Crystal record: LaY5Nb2O14 (C2/m)

This crystal was built from La3NbO7 (Cmcm) by replacing 83.3% of the La by Y in an ordered pattern.

PBEsol: plane-wave DFT (VASP), gave the structure
HSE06@PBE: hybrid DFT (GPAW), at the PBEsol geometry
SevenNet-0+D3(BJ): machine-learned potential, relaxed for itself

Computing times, on virtual CPUs of a shared server
Method | k-points | One run
PBEsol (VASP) | 3×3×3 | not given
HSE06@PBE (GPAW) | 2×2×2 | 4.6 min on 6 CPUs
SevenNet-0+D3(BJ) | n/a | under 1 s on 1 CPU
One run is the wall time to compute the 22-atom cell from scratch, at fixed geometry with those k-points, plus any analysis of its bands, orbitals and charges, which differs between methods.

A machine-learned potential finds that this structure, once disturbed, distorts and gains at least 5 meV per atom.

data_LaY5Nb2O14
_symmetry_space_group_name_H-M 'C2/m'
_symmetry_Int_Tables_number 12
_cell_length_a 7.308
_cell_length_b 10.517
_cell_length_c 7.485
_cell_angle_alpha 90
_cell_angle_beta 90.05
_cell_angle_gamma 90
loop_
_atom_site_label
_atom_site_fract_x
_atom_site_fract_y
_atom_site_fract_z
O1 0.5813 0 0.2497
O2 0.0217 0.1359 0.7384
O3 0.3092 0.1309 0.0365
O4 0.3086 0.1294 0.4634
Nb1 0 0.5 0
Nb2 0 0.5 0.5
Y1 0.2109 0.2716 0.2537
Y2 0 0 0.5
La1 0 0 0

La has 8 O at 2.43 to 2.66 Å; Nb has 6 O at 1.96 to 1.98 Å.

Property | Method and value
Band gap (eV) | PBEsol gives 2.94, HSE06@PBE gives 4.90
Formation energy (eV/atom) | PBEsol gives −3.466, SevenNet-0+D3(BJ) gives −3.383
Volume per atom (Å³) | PBEsol gives 13.07, SevenNet-0+D3(BJ) gives 13.45
Bulk modulus (GPa) | SevenNet-0+D3(BJ) gives 137
Harmonic-mean hole mass (m_e) | PBEsol gives 1.97

In PBEsol the gap is indirect; the valence edge is mainly O p; the conduction edge is mainly Nb d.

At 0 K, SevenNet-0+D3(BJ) finds it unstable, with imaginary vibration at the zone centre (down to 101i cm⁻¹).